Relaxed structures: InNbO4

In InNbO4, one Nb atom in 4 was replaced by Ag, Cd or Pb. All runs used one cell of 24 atoms, in which the atoms and the lattice relaxed.

Ag substituting for Nb in InNbO4 (P2/c), 1 in 4, relaxed in r2SCAN:
24
Lattice="-4.7079 0 -5.1563 4.971 0 -5.2127 4.8394 -5.7679 -0.0282" pbc="T T T"
Nb 2.597 -3.908 -9.07
In 0.23 -0.998 -9.073
O 3.91 -5.041 -8.343
O 3.652 -2.312 -8.064
O 1.538 -3.462 -7.493
O 1.344 -0.655 -7.277
In 4.955 -4.767 -6.502
Nb 2.584 -1.831 -6.495
O 3.825 -0.655 -5.712
O -1.088 -0.638 -5.602
O -1.207 -3.454 -5.478
O 3.63 -3.462 -5.496
O 1.516 -2.312 -4.926
O 6.336 -2.285 -4.854
O 6.103 -5.097 -4.726
O 1.258 -5.041 -4.646
Nb 2.572 -3.908 -3.919
In 0.099 -1.132 -3.888
O 3.774 -5.097 -3.108
O 3.54 -2.285 -2.98
O 1.404 -3.454 -2.298
O 1.285 -0.638 -2.174
In 4.921 -4.767 -1.331
Ag 2.453 -2.014 -1.31

Ag substituting for Nb in InNbO4 (P2/c), 1 in 4, relaxed in PBEsol:
24
Lattice="-4.7029 0 -5.1459 4.9648 0 -5.2014 4.8339 -5.7619 -0.0277" pbc="T T T"
In 0.229 -1.002 -9.054
Nb 2.593 -3.901 -9.05
O 3.91 -5.034 -8.329
O 3.646 -2.319 -8.046
O 1.534 -3.451 -7.476
O 1.342 -0.656 -7.259
In 4.951 -4.764 -6.486
Nb 2.581 -1.837 -6.481
O 3.819 -0.656 -5.703
O -1.1 -0.627 -5.58
O 3.627 -3.451 -5.486
O -1.207 -3.443 -5.463
O 1.516 -2.319 -4.916
O 6.331 -2.29 -4.841
O 6.096 -5.094 -4.712
O 1.252 -5.034 -4.632
Nb 2.568 -3.901 -3.912
In 0.098 -1.135 -3.88
O 3.768 -5.094 -3.104
O 3.534 -2.29 -2.975
O 1.404 -3.443 -2.297
O 1.297 -0.627 -2.18
In 4.913 -4.764 -1.33
Ag 2.45 -2.01 -1.307

Cd substituting for Nb in InNbO4 (P2/c), 1 in 4, spin-polarized, relaxed in r2SCAN:
24
Lattice="-4.8038 0 -5.305 4.8943 0 -5.199 4.8491 -5.8793 0.053" pbc="T T T"
In 0.079 -0.987 -9.191
Nb 2.481 -3.991 -9.118
O 3.725 -5.201 -8.297
O 3.518 -2.319 -8.149
O 1.454 -3.533 -7.483
O 1.16 -0.724 -7.272
In 4.954 -4.769 -6.506
Nb 2.481 -1.89 -6.538
O 3.802 -0.724 -5.805
O -1.048 -0.536 -5.679
O 3.508 -3.533 -5.594
O -1.246 -3.578 -5.429
O 1.444 -2.319 -4.928
O 1.237 -5.201 -4.78
O 6.19 -2.427 -4.694
O 6.098 -5.189 -4.648
Nb 2.481 -3.991 -3.959
In 0.034 -1.111 -3.939
O 3.668 -5.189 -3.124
O 3.576 -2.427 -3.078
O 1.314 -3.578 -2.449
O 1.116 -0.536 -2.199
In 4.812 -4.769 -1.266
Cd 2.436 -2.029 -1.286

Cd substituting for Nb in InNbO4 (P2/c), 1 in 4, spin-polarized, relaxed in PBEsol:
24
Lattice="-4.7649 0 -5.2451 4.9341 0 -5.2121 4.8495 -5.8277 0.0165" pbc="T T T"
In 0.148 -1.004 -9.15
Nb 2.526 -3.96 -9.089
O 3.831 -5.131 -8.33
O 3.576 -2.329 -8.121
O 1.492 -3.499 -7.48
O 1.262 -0.703 -7.3
In 4.978 -4.779 -6.52
Nb 2.53 -1.868 -6.527
O 3.799 -0.703 -5.755
O 3.569 -3.499 -5.575
O -1.058 -0.523 -5.601
O -1.228 -3.525 -5.43
O 1.485 -2.329 -4.934
O 1.23 -5.131 -4.725
O 6.119 -5.14 -4.708
O 6.249 -2.399 -4.726
Nb 2.535 -3.96 -3.966
In 0.063 -1.122 -3.921
O 3.707 -5.14 -3.102
O 3.577 -2.399 -3.084
O 1.355 -3.525 -2.413
O 1.185 -0.523 -2.242
In 4.848 -4.779 -1.29
Cd 2.446 -1.963 -1.299

Pb substituting for Nb in InNbO4 (P2/c), 1 in 4, spin-polarized, relaxed in r2SCAN:
24
Lattice="-4.8071 0 -5.2498 4.9641 0 -5.2043 4.8856 -5.8503 0.0228" pbc="T T T"
Nb 2.555 -4.002 -9.068
In 0.137 -1.021 -9.147
O 3.84 -5.173 -8.311
O 3.597 -2.33 -8.129
O 1.503 -3.525 -7.476
O 1.287 -0.71 -7.312
In 5.015 -4.797 -6.512
Nb 2.541 -1.876 -6.522
O 3.795 -0.71 -5.733
O 3.579 -3.525 -5.569
O -1.001 -0.556 -5.643
O -1.271 -3.556 -5.461
O 1.485 -2.33 -4.916
O 1.242 -5.173 -4.734
O 6.163 -5.135 -4.696
O 6.309 -2.373 -4.735
Nb 2.527 -4.002 -3.977
In 0.059 -1.089 -3.92
O 3.726 -5.135 -3.099
O 3.58 -2.373 -3.06
O 1.389 -3.556 -2.379
O 1.119 -0.556 -2.198
In 4.874 -4.797 -1.283
Pb 2.462 -1.905 -1.295

Pb substituting for Nb in InNbO4 (P2/c), 1 in 4, spin-polarized, relaxed in PBEsol:
24
Lattice="-4.8074 0 -5.2396 4.9565 0 -5.1868 4.8819 -5.8473 0.0264" pbc="T T T"
In 0.13 -1.027 -9.123
Nb 2.543 -4.002 -9.038
O 3.83 -5.173 -8.287
O 3.588 -2.342 -8.103
O 1.496 -3.514 -7.453
O 1.281 -0.712 -7.291
In 5.01 -4.792 -6.493
Nb 2.534 -1.878 -6.503
O 3.787 -0.712 -5.715
O 3.573 -3.514 -5.554
O -1.014 -0.537 -5.616
O -1.272 -3.547 -5.439
O 1.48 -2.342 -4.904
O 1.238 -5.173 -4.719
O 6.158 -5.134 -4.685
O 6.303 -2.382 -4.711
Nb 2.525 -4.002 -3.969
In 0.056 -1.098 -3.91
O 3.718 -5.134 -3.083
O 3.572 -2.382 -3.056
O 1.383 -3.547 -2.381
O 1.125 -0.537 -2.204
In 4.866 -4.792 -1.274
Pb 2.46 -1.896 -1.29
